Magnetic moments of Pd14Ni6Sb7 (R-3)

The starting structure is that of Pd20Sb7 (R-3), with the Pd on one of its sites replaced by Ni.

Method
VASP relaxed the atoms and the lattice in PBE, with PBE PAW potentials (Ni_pv, Pd, Sb), a 520 eV cutoff, Gaussian smearing of 0.1 eV and 4×4×4 k-points along the computed cell's own vectors. The spins are collinear and spin–orbit coupling is left out, so no moment has an orbital part. An atom's moment is the part within a sphere round it, so the atoms' moments needn't add up to the cell's.

Computing times, on virtual CPUs of a shared Intel Xeon server
Method | k-points | Work | Runs | Total CPU time
PBE (VASP) | 4×4×4 | 1 cell of 27 atoms, relaxed | 5 | 10 h
A total includes any relaxation, mostly from another method's geometry, and further runs for band edges, spin states, other properties or references, whose cells and meshes can differ.

A machine-learned potential finds that the relaxed structure, once disturbed, distorts and gains about 10 meV per atom or more. The PBE formation energy is against the pure elements, each relaxed by the same method, and has no fitted corrections. In a test on known compounds, such values lay typically 0.05 eV per atom from measured enthalpies, and over 0.18 in one case of ten. It doesn't show whether the crystal is stable against other compounds.

Results
Net spin moment of the 27-atom cell: PBE gives 0.00 μB
Formation energy: PBE gives −0.278 eV/atom
Volume: PBE gives 16.12 Å³ per atom

In PBE the state given has no atom with a moment of 0.1 μB or more, and no gap or one of under 0.1 eV. Its spins started with sizes of 1.5 μB on Ni. The crystal was first relaxed from a start with parallel spins, and two other patterns of signs were then tried at that geometry. Both ended with much the same moments as the first. An order that wasn't tried may lie lower. The relaxation kept the symmetry of the atoms and their starting spins. Any distortions of under 0.02 Å were then averaged out.

Structure
The crystal is trigonal, R-3 (No. 148, hexagonal axes), with a = 11.763 Å, c = 10.899 Å. These and the sites are of the conventional cell, and the computed one has 27 atoms.

Element | Site | Position | Spin moment in PBE (μB)
Ni | 18f | 0.1523, 0.1856, 0.1887 | 0.00
Pd | 6c | 0, 0, 0.3728 | 0.00
Pd | 18f | 0.2483, 0.0442, 0.0565 | 0.00
Pd | 18f | 0.1133, 0.4287, 0.2144 | 0.00
Sb | 3a | 0, 0, 0 | 0.00
Sb | 18f | 0.2271, 0.0365, 0.3059 | 0.00